Relaxed structures: BaGa2H2

In BaGa2H2, every Ga atom was replaced by B or V. Each began in the structure of BaGa2H2, and the atoms and the lattice relaxed within its symmetry.

BaB2H2 (P-3m1), unstable to distortion according to a learned potential, relaxed in PBE (GPAW):
{"group": "P-3m1", "cell": {"a": 3.774, "c": 4.651}, "sites": [["B", "2d", "1/3", "2/3", 0.4733], ["Ba", "1a", 0, 0, 0], ["H", "2d", "1/3", "2/3", 0.2098]]}

BaV2H2 (P-3m1), unstable to distortion according to a learned potential, relaxed in PBE (GPAW):
{"group": "P-3m1", "cell": {"a": 4.111, "c": 5.751}, "sites": [["Ba", "1a", 0, 0, 0], ["H", "2d", "1/3", "2/3", 0.1892], ["V", "2d", "1/3", "2/3", 0.4908]]}
